Magnetic moments of Ba5Co2Cr3O14 (P1)

The starting structure is that of Ba5Cr5O14 (C2/m), with the Cr on one of its sites replaced by Co.

Method
VASP relaxed the atoms and the lattice in PBE+U, with PBE PAW potentials (O, Cr_pv, Co, Ba_sv_GW), a 520 eV cutoff, Gaussian smearing of 0.05 eV, U = 3.7 eV on Cr d, U = 3.32 eV on Co d and 5×5×2 k-points along the computed cell's own vectors. r2SCAN was run once at that geometry, with no U, from the same starting spins. Its potential for Cr has the 3p shell in the core. The spins are collinear and spin–orbit coupling is left out, so no moment has an orbital part. An atom's moment is the part within a sphere round it, so the atoms' moments needn't add up to the cell's. In a test, such moments on V to Ni lay typically 0.2 to 0.4 μB from measured ordered moments. In a test, a search of spin orders like the one below ended with antiparallel spins for three in four known antiferromagnets, and with parallel ones for seven in eight ferromagnets.

Computing times, on virtual CPUs of a shared Intel Xeon server
Method | k-points | Work | Runs | Total CPU time
PBE+U (VASP) | 5×5×2 | 1 cell of 24 atoms, relaxed | 44 | 59 h
r2SCAN (VASP) | 5×5×2 | 1 cell of 24 atoms, fixed geometry | 1 | 9.3 h
A total includes any relaxation, mostly from another method's geometry, and further runs for band edges, spin states, other properties or references, whose cells and meshes can differ.

The relaxed crystal lies within 0.1 Å of the higher symmetry C2. In a test of crystals so near a higher symmetry, about one in twenty had stopped over 1 meV per atom short of its minimum. The PBE+U formation energy is against the pure elements, each relaxed by the same method but with no U on Cr or Co. It includes the fitted corrections of Wang et al. (2021) that the Materials Project uses: −0.687 eV for each O, −1.999 eV for each Cr and −1.638 eV for each Co. In a test on known compounds, such values lay typically 0.05 eV per atom from measured enthalpies, and over 0.18 in one case of ten. It doesn't show whether the crystal is stable against other compounds.

Structure
The crystal is triclinic (P1). Its 24-atom cell in fractional coordinates:
a, b, c = 5.823, 5.82, 12.133 Å; α, β, γ = 90.01°, 89.58°, 60.02°
O 0.3352 0.3788 0.0082
O 0.6609 0.7161 0.9912
O 0.1781 0.1592 0.8273
O 0.1709 0.6441 0.8127
O 0.661 0.1605 0.8192
O 0.8311 0.814 0.1864
O 0.8239 0.3365 0.1717
O 0.3408 0.8204 0.181
O 0.1488 0.1554 0.4005
O 0.1525 0.6947 0.4023
O 0.6889 0.1567 0.3979
O 0.8487 0.8468 0.5972
O 0.8523 0.3038 0.5989
O 0.3124 0.8451 0.6013
Cr 0.3365 0.3272 0.8719
Cr 0.6648 0.6631 0.1276
Cr 0.0007 0.9974 0.4997
Co 0.0102 0.9983 0.7108
Co 0.991 0.0074 0.2886
Ba 0.0025 0.9562 0.9997
Ba 0.3331 0.3307 0.2442
Ba 0.6681 0.6634 0.7551
Ba 0.3361 0.3337 0.57
Ba 0.6649 0.6693 0.4294

Spin moments in μB, in the same order of atoms:
PBE+U: 0.03 0.03 0.03 0.00 0.01 0.00 0.03 0.01 0.09 0.08 0.08 0.08 0.09 0.08 −0.95 −0.95 −2.09 2.65 2.65 0.00 0.00 0.00 0.01 0.01
r2SCAN: 0.02 0.02 0.04 0.01 0.01 0.01 0.04 0.01 0.12 0.09 0.12 0.10 0.12 0.12 −0.98 −0.98 −2.14 2.66 2.66 0.00 0.00 0.00 0.01 0.01

Results
Property | Method and value
Net spin moment of the 24-atom cell | PBE+U gives 2.00 μB, r2SCAN gives 2.00 μB
Formation energy | PBE+U gives −2.440 eV/atom
Volume | PBE+U gives 14.84 Å³ per atom

In PBE+U the state given has antiparallel spins that don't cancel, and a gap at the computed k-points. Its spins started with sizes of 4 μB on Cr and 4 μB on Co. The crystal was first relaxed from a start with parallel spins, and two other patterns of signs were then tried at that geometry. The lower lay 29 meV per atom of Co or Cr below the first state, so it was relaxed in its turn and was taken further. The first had parallel spins, with a net moment of 14.00 μB for this cell. An order that wasn't tried may lie lower. The same was done from low starting moments on Co, which ended 35 meV per atom higher, with no moment on Co. While the symmetry was kept, the lowest of these states had partly filled d levels and no gap. So it was relaxed again with no symmetry, which lets the d orbitals fill otherwise. That lowered it by 35 meV per atom, and gave the structure and values here. The orders weren't compared again. Any distortions of under 0.02 Å were then averaged out. The crystal started in the space group C2/m and ended in P1. That change may belong to this one state at 0 K, and need not be seen in a sample.